Relaxed structures: Mn2AuS4

In Mn2AuS4, one Au atom in 4 was replaced by Cu, Ag or Bi. All runs used one cell of 28 atoms, in which the atoms and the lattice relaxed.

Mn2AuS4 (Fd-3m), spin-polarized, relaxed in PBEsol:
{"group": "Fd-3m", "origin": 2, "cell": {"a": 9.793}, "sites": [["Au", "8a", 0.125, 0.125, 0.125], ["Mn", "16d", 0, 0, 0.5], ["S", "32e", 0.0148, 0.0148, 0.7352]]}

Cu substituting for Au in Mn2AuS4 (Fd-3m), 1 in 4, spin-polarized, relaxed in PBEsol:
{"group": "P-4m2", "cell": {"a": 6.881, "c": 9.738}, "sites": [["Au", "1c", 0.5, 0.5, 0.5], ["Au", "2g", 0, 0.5, 0.251], ["Cu", "1a", 0, 0, 0], ["Mn", "4j", 0, 0.249, 0.6289], ["Mn", "4k", 0.247, 0.5, 0.8777], ["S", "4j", 0, 0.2216, 0.3917], ["S", "4j", 0, 0.2681, 0.8685], ["S", "4k", 0.2204, 0.5, 0.6426], ["S", "4k", 0.2805, 0.5, 0.112]]}

Cu substituting for Au in Mn2AuS4 (Fd-3m), 1 in 4, spin-polarized, relaxed in HISS (doubtful):
{"group": "P-4m2", "cell": {"a": 7.049, "c": 10.633}, "sites": [["Au", "1c", 0.5, 0.5, 0.5], ["Au", "2g", 0, 0.5, 0.2502], ["Cu", "1a", 0, 0, 0], ["Mn", "4j", 0, 0.249, 0.6297], ["Mn", "4k", 0.2458, 0.5, 0.8769], ["S", "4j", 0, 0.2263, 0.3859], ["S", "4j", 0, 0.2655, 0.8715], ["S", "4k", 0.2263, 0.5, 0.6377], ["S", "4k", 0.2755, 0.5, 0.1149]]}

Ag substituting for Au in Mn2AuS4 (Fd-3m), 1 in 4, spin-polarized, relaxed in PBEsol:
{"group": "P-4m2", "cell": {"a": 6.934, "c": 9.805}, "sites": [["Ag", "1a", 0, 0, 0], ["Au", "1c", 0.5, 0.5, 0.5], ["Au", "2g", 0, 0.5, 0.2499], ["Mn", "4j", 0, 0.2506, 0.6244], ["Mn", "4k", 0.2503, 0.5, 0.8743], ["S", "4j", 0, 0.2202, 0.3897], ["S", "4j", 0, 0.2808, 0.8591], ["S", "4k", 0.2205, 0.5, 0.6392], ["S", "4k", 0.2796, 0.5, 0.1101]]}

Ag substituting for Au in Mn2AuS4 (Fd-3m), 1 in 4, spin-polarized, relaxed in HISS (doubtful):
{"group": "P-4m2", "cell": {"a": 7.183, "c": 10.515}, "sites": [["Ag", "1a", 0, 0, 0], ["Au", "1c", 0.5, 0.5, 0.5], ["Au", "2g", 0, 0.5, 0.2494], ["Mn", "4j", 0, 0.2496, 0.621], ["Mn", "4k", 0.2508, 0.5, 0.8703], ["S", "4j", 0, 0.2282, 0.3911], ["S", "4j", 0, 0.2762, 0.8511], ["S", "4k", 0.2221, 0.5, 0.6227], ["S", "4k", 0.2763, 0.5, 0.1176]]}

Bi substituting for Au in Mn2AuS4 (Fd-3m), 1 in 4, spin-polarized, relaxed in PBEsol:
{"group": "P-4m2", "cell": {"a": 7.006, "c": 9.857}, "sites": [["Au", "1c", 0.5, 0.5, 0.5], ["Au", "2g", 0, 0.5, 0.2481], ["Bi", "1a", 0, 0, 0], ["Mn", "4j", 0, 0.251, 0.6178], ["Mn", "4k", 0.2627, 0.5, 0.8734], ["S", "4j", 0, 0.2184, 0.3874], ["S", "4j", 0, 0.3012, 0.8487], ["S", "4k", 0.2206, 0.5, 0.6361], ["S", "4k", 0.2792, 0.5, 0.1087]]}

Bi substituting for Au in Mn2AuS4 (Fd-3m), 1 in 4, spin-polarized, relaxed in HISS (doubtful):
{"group": "P-4m2", "cell": {"a": 7.437, "c": 10.21}, "sites": [["Au", "1c", 0.5, 0.5, 0.5], ["Au", "2g", 0, 0.5, 0.258], ["Bi", "1a", 0, 0, 0], ["Mn", "4j", 0, 0.2535, 0.6175], ["Mn", "4k", 0.2615, 0.5, 0.8723], ["S", "4j", 0, 0.2222, 0.379], ["S", "4j", 0, 0.2853, 0.8571], ["S", "4k", 0.2278, 0.5, 0.6313], ["S", "4k", 0.2681, 0.5, 0.1134]]}
